Relaxed structures: SnGeSSe

Biaxial strain was applied to SnGeSSe in the (0001) plane. Positive strain is tensile. The atoms and the rest of the lattice relaxed, so that the only stress is the imposed one.

SnGeSSe (R3m), relaxed in optB88-vdW (VASP):
{"group": "R3m", "cell": {"a": 4.056, "c": 20.696}, "sites": [["Ge", "3a", 0, 0, 0.0038], ["S", "3a", 0, 0, 0.2478], ["Se", "3a", 0, 0, 0.7385], ["Sn", "3a", 0, 0, 0.51]]}

SnGeSSe (R3m), relaxed in rSCAN (VASP):
{"group": "R3m", "cell": {"a": 3.986, "c": 21.404}, "sites": [["Ge", "3a", 0, 0, 0.0066], ["S", "3a", 0, 0, 0.2451], ["Se", "3a", 0, 0, 0.7355], ["Sn", "3a", 0, 0, 0.5127]]}

SnGeSSe (R3m), relaxed in RPBE (SIESTA):
{"group": "R3m", "cell": {"a": 4.117, "c": 21.69}, "sites": [["Ge", "3a", 0, 0, 0.0053], ["S", "3a", 0, 0, 0.2462], ["Se", "3a", 0, 0, 0.7357], ["Sn", "3a", 0, 0, 0.5128]]}

SnGeSSe (R3m), -1.5% biaxial strain in the (0001) plane, relaxed in PBEsol (Quantum ESPRESSO):
{"group": "R3m", "cell": {"a": 3.919, "c": 20.27}, "sites": [["Ge", "3a", 0, 0, 0.0016], ["S", "3a", 0, 0, 0.2509], ["Se", "3a", 0, 0, 0.7389], ["Sn", "3a", 0, 0, 0.5086]]}

SnGeSSe (R3m), -1.5% biaxial strain in the (0001) plane, relaxed in optB88-vdW (VASP):
{"group": "R3m", "cell": {"a": 3.996, "c": 21.118}, "sites": [["Ge", "3a", 0, 0, 0.0042], ["S", "3a", 0, 0, 0.2475], ["Se", "3a", 0, 0, 0.7379], ["Sn", "3a", 0, 0, 0.5104]]}

SnGeSSe (R3m), -1.5% biaxial strain in the (0001) plane, relaxed in RPBE (SIESTA):
{"group": "R3m", "cell": {"a": 4.057, "c": 22.152}, "sites": [["Ge", "3a", 0, 0, 0.0054], ["S", "3a", 0, 0, 0.246], ["Se", "3a", 0, 0, 0.7354], ["Sn", "3a", 0, 0, 0.5132]]}

SnGeSSe (R3m), +1.5% biaxial strain in the (0001) plane, relaxed in PBEsol (Quantum ESPRESSO):
{"group": "R3m", "cell": {"a": 4.039, "c": 19.58}, "sites": [["Ge", "3a", 0, 0, 0.999], ["S", "3a", 0, 0, 0.7489], ["Se", "3a", 0, 0, 0.2601], ["Sn", "3a", 0, 0, 0.492]]}

SnGeSSe (R3m), +1.5% biaxial strain in the (0001) plane, relaxed in optB88-vdW (VASP):
{"group": "R3m", "cell": {"a": 4.117, "c": 20.301}, "sites": [["Ge", "3a", 0, 0, 0.0035], ["S", "3a", 0, 0, 0.248], ["Se", "3a", 0, 0, 0.7389], ["Sn", "3a", 0, 0, 0.5096]]}

SnGeSSe (R3m), +1.5% biaxial strain in the (0001) plane, relaxed in RPBE (SIESTA):
{"group": "R3m", "cell": {"a": 4.18, "c": 21.238}, "sites": [["Ge", "3a", 0, 0, 0.9949], ["S", "3a", 0, 0, 0.7538], ["Se", "3a", 0, 0, 0.2638], ["Sn", "3a", 0, 0, 0.4876]]}

SnGeSSe (R3m), +3% biaxial strain in the (0001) plane, relaxed in PBEsol (Quantum ESPRESSO):
{"group": "R3m", "cell": {"a": 4.098, "c": 19.253}, "sites": [["Ge", "3a", 0, 0, 0.0007], ["S", "3a", 0, 0, 0.2512], ["Se", "3a", 0, 0, 0.7403], ["Sn", "3a", 0, 0, 0.5078]]}

SnGeSSe (R3m), +3% biaxial strain in the (0001) plane, relaxed in optB88-vdW (VASP):
{"group": "R3m", "cell": {"a": 4.178, "c": 19.948}, "sites": [["Ge", "3a", 0, 0, 0.9968], ["S", "3a", 0, 0, 0.7518], ["Se", "3a", 0, 0, 0.2608], ["Sn", "3a", 0, 0, 0.4906]]}

SnGeSSe (R3m), +3% biaxial strain in the (0001) plane, relaxed in rSCAN (VASP):
{"group": "R3m", "cell": {"a": 4.105, "c": 20.452}, "sites": [["Ge", "3a", 0, 0, 0.994], ["S", "3a", 0, 0, 0.7546], ["Se", "3a", 0, 0, 0.2633], ["Sn", "3a", 0, 0, 0.4881]]}

SnGeSSe (R3m), +3% biaxial strain in the (0001) plane, relaxed in RPBE (SIESTA):
{"group": "R3m", "cell": {"a": 4.242, "c": 20.866}, "sites": [["Ge", "3a", 0, 0, 0.995], ["S", "3a", 0, 0, 0.7538], ["Se", "3a", 0, 0, 0.2634], ["Sn", "3a", 0, 0, 0.4878]]}

SnGeSSe (R3m), +3% biaxial strain in the (0001) plane, other dimensions held, relaxed in PBEsol (Quantum ESPRESSO) (doubtful):
{"group": "R3m", "cell": {"a": 4.098, "c": 19.916}, "sites": [["Ge", "3a", 0, 0, 0.003], ["S", "3a", 0, 0, 0.2489], ["Se", "3a", 0, 0, 0.7384], ["Sn", "3a", 0, 0, 0.5097]]}

SnGeSSe (R3m), +3% biaxial strain in the (0001) plane, other dimensions held, relaxed in optB88-vdW (VASP):
{"group": "R3m", "cell": {"a": 4.178, "c": 20.692}, "sites": [["Ge", "3a", 0, 0, 0.9947], ["S", "3a", 0, 0, 0.754], ["Se", "3a", 0, 0, 0.2625], ["Sn", "3a", 0, 0, 0.4888]]}

SnGeSSe (R3m), +3% biaxial strain in the (0001) plane, other dimensions held, relaxed in RPBE (SIESTA):
{"group": "R3m", "cell": {"a": 4.242, "c": 21.688}, "sites": [["Ge", "3a", 0, 0, 0.9932], ["S", "3a", 0, 0, 0.7557], ["Se", "3a", 0, 0, 0.2649], ["Sn", "3a", 0, 0, 0.4861]]}
